Relaxed structures: V2Se5

In V2Se5, every V atom was replaced by Nb or Ta. Each began in the structure of V2Se5, and the atoms and the lattice relaxed within its symmetry.

V2Se5 (Pmmn), relaxed in r2SCAN+rVV10:
{"group": "Pmmn", "origin": 2, "cell": {"a": 4.45, "b": 14.599, "c": 6.105}, "sites": [["Se", "2a", 0.25, 0.25, 0.9626], ["Se", "4e", 0.25, 0.1073, 0.4609], ["Se", "4e", 0.25, 0.5709, 0.0443], ["V", "4e", 0.25, 0.1011, 0.1119]]}

Nb2Se5 (Pmmn), unstable to distortion according to a learned potential, relaxed in r2SCAN+D3(BJ):
{"group": "Pmmn", "origin": 2, "cell": {"a": 4.712, "b": 15.227, "c": 6.216}, "sites": [["Nb", "4e", 0.25, 0.0992, 0.1104], ["Se", "2a", 0.25, 0.25, 0.9572], ["Se", "4e", 0.25, 0.1076, 0.4728], ["Se", "4e", 0.25, 0.5741, 0.049]]}

Nb2Se5 (Pmmn), unstable to distortion according to a learned potential, relaxed in rVV10:
{"group": "Pmmn", "origin": 2, "cell": {"a": 4.723, "b": 15.497, "c": 6.212}, "sites": [["Nb", "4e", 0.25, 0.1, 0.1099], ["Se", "2a", 0.25, 0.25, 0.9535], ["Se", "4e", 0.25, 0.1086, 0.478], ["Se", "4e", 0.25, 0.5743, 0.0596]]}

Nb2Se5 (Pmmn), unstable to distortion according to a learned potential, relaxed in r2SCAN+rVV10:
{"group": "Pmmn", "origin": 2, "cell": {"a": 4.719, "b": 15.236, "c": 6.197}, "sites": [["Nb", "4e", 0.25, 0.099, 0.1116], ["Se", "2a", 0.25, 0.25, 0.9589], ["Se", "4e", 0.25, 0.1066, 0.4756], ["Se", "4e", 0.25, 0.574, 0.0475]]}

Nb2Se5 (Pmmn), unstable to distortion according to a learned potential, relaxed in HSE06+D3(BJ):
{"group": "Pmmn", "origin": 2, "cell": {"a": 4.655, "b": 15.023, "c": 6.015}, "sites": [["Nb", "4e", 0.25, 0.0985, 0.1146], ["Se", "2a", 0.25, 0.25, 0.955], ["Se", "4e", 0.25, 0.1058, 0.4861], ["Se", "4e", 0.25, 0.5754, 0.0549]]}

Ta2Se5 (Pmmn), relaxed in r2SCAN+D3(BJ):
{"group": "Pmmn", "origin": 2, "cell": {"a": 4.725, "b": 15.205, "c": 6.216}, "sites": [["Se", "2a", 0.25, 0.25, 0.9562], ["Se", "4e", 0.25, 0.1085, 0.4715], ["Se", "4e", 0.25, 0.5726, 0.0415], ["Ta", "4e", 0.25, 0.0998, 0.1091]]}

Ta2Se5 (Pmmn), relaxed in rVV10:
{"group": "Pmmn", "origin": 2, "cell": {"a": 4.746, "b": 15.472, "c": 6.205}, "sites": [["Se", "2a", 0.25, 0.25, 0.9531], ["Se", "4e", 0.25, 0.1091, 0.4787], ["Se", "4e", 0.25, 0.573, 0.0512], ["Ta", "4e", 0.25, 0.1004, 0.1097]]}

Ta2Se5 (Pmmn), relaxed in r2SCAN+rVV10:
{"group": "Pmmn", "origin": 2, "cell": {"a": 4.723, "b": 15.214, "c": 6.193}, "sites": [["Se", "2a", 0.25, 0.25, 0.9576], ["Se", "4e", 0.25, 0.1076, 0.4741], ["Se", "4e", 0.25, 0.5727, 0.0418], ["Ta", "4e", 0.25, 0.0996, 0.1099]]}

Ta2Se5 (Pmmn), relaxed in HSE06+D3(BJ):
{"group": "Pmmn", "origin": 2, "cell": {"a": 4.683, "b": 15.086, "c": 5.989}, "sites": [["Se", "2a", 0.25, 0.25, 0.9559], ["Se", "4e", 0.25, 0.1062, 0.489], ["Se", "4e", 0.25, 0.5733, 0.0459], ["Ta", "4e", 0.25, 0.0994, 0.1145]]}

Nb2Se5 (Pmmn), held on the lattice of V2Se5, relaxed in r2SCAN+D3(BJ):
{"group": "Pmmn", "origin": 2, "cell": {"a": 4.446, "b": 14.588, "c": 6.106}, "sites": [["Nb", "4e", 0.25, 0.0918, 0.9563], ["Se", "2a", 0.25, 0.25, 0.8254], ["Se", "4e", 0.25, 0.1648, 0.3133], ["Se", "4e", 0.25, 0.5526, 0.2298]]}

Nb2Se5 (Pmmn), held on the lattice of V2Se5, relaxed in rVV10:
{"group": "Pmmn", "origin": 2, "cell": {"a": 4.471, "b": 14.854, "c": 6.103}, "sites": [["Nb", "4e", 0.25, 0.0918, 0.9584], ["Se", "2a", 0.25, 0.25, 0.8276], ["Se", "4e", 0.25, 0.1632, 0.3215], ["Se", "4e", 0.25, 0.553, 0.2352]]}

Nb2Se5 (Pmmn), held on the lattice of V2Se5, relaxed in r2SCAN+rVV10:
{"group": "Pmmn", "origin": 2, "cell": {"a": 4.451, "b": 14.599, "c": 6.105}, "sites": [["Nb", "4e", 0.25, 0.0917, 0.9561], ["Se", "2a", 0.25, 0.25, 0.8254], ["Se", "4e", 0.25, 0.1648, 0.3135], ["Se", "4e", 0.25, 0.5526, 0.23]]}

Nb2Se5 (Pmmn), held on the lattice of V2Se5, relaxed in HSE06+D3(BJ):
{"group": "Pmmn", "origin": 2, "cell": {"a": 4.384, "b": 14.383, "c": 5.92}, "sites": [["Nb", "4e", 0.25, 0.0897, 0.9543], ["Se", "2a", 0.25, 0.25, 0.8309], ["Se", "4e", 0.25, 0.1652, 0.3209], ["Se", "4e", 0.25, 0.551, 0.2427]]}
